Computed properties of LaTaSbO (P4/nmm)

This crystal was built from LaNbPO (P4/nmm) by replacing Nb by Ta, then replacing P by Sb.

How was it computed?
Structure relaxed by PBEsol in our DFT code. Relaxed separately: the hybrid HSE06 (our DFT code), the hybrid HSE03+SOC (our DFT code) and the machine-learned potential MACE-MPA-0.

Computing times, on virtual CPUs of a shared AMD EPYC server
Method | k-points | One run
PBEsol (our DFT code) | 9×9×4 | 34 s on 1 CPU
r2SCAN (VASP) | 9×9×4 | not given
HSE03+SOC (our DFT code) | 7×7×3 | 2.1 min on 12 CPUs
HSE06 (our DFT code) | 7×7×3 | 40 s on 4 CPUs
MACE-MPA-0 | n/a | under 1 s on 1 CPU
One run is the wall time to compute the 8-atom cell from scratch, at fixed geometry with those k-points, plus any analysis of its bands, orbitals and charges, which differs between methods.

PBEsol: This metal's phonons change too much with the k-mesh or smearing to give. HSE06 tends to make a metal's bands too wide and its moments too large, so a GGA is often nearer to measurement. HSE03+SOC tends to make a metal's bands too wide and its moments too large, so a GGA is often nearer to measurement. HSE03 is the screened hybrid HSE with about the range that was first printed for it, which is shorter than HSE06's. The density of states is a broadened average over interpolated bands, and can be 20% or more from the value at the Fermi level itself.

Where are the atoms?
The crystal is tetragonal (P4/nmm). Its primitive cell in fractional coordinates:
a, b, c = 4.08, 4.08, 9.978 Å; α, β, γ = 90°, 90°, 90°
O 0 0 0.5
O 0.5 0.5 0.5
Sb 0.5 0 0.8029
Sb 0 0.5 0.1971
Ta 0 0 0
Ta 0.5 0.5 0
La 0.5 0 0.38
La 0 0.5 0.62

What does the calculation predict?
Property | PBEsol | HSE06 | HSE03+SOC | MACE-MPA-0
Formation energy (eV/atom) | −1.703 | −1.789 | n/a | −1.686
Volume per atom (Å³) | 20.76 | 21.33 | 21.37 | 21.09
Bulk modulus (GPa) | n/a | n/a | n/a | 105
Density of states at E_F (states/eV per atom) | 0.59 | 0.53 | 0.53 | n/a

It has no band gap in PBEsol, and the states at the Fermi level are mainly Ta d. It has none in HSE03+SOC or HSE06 either. r2SCAN-L in the program VASP has no result, as it failed a test of convergence.

What is known of its stability?
At 0 K, PBEsol finds it unstable, with imaginary vibration at the zone centre (down to 82i cm⁻¹).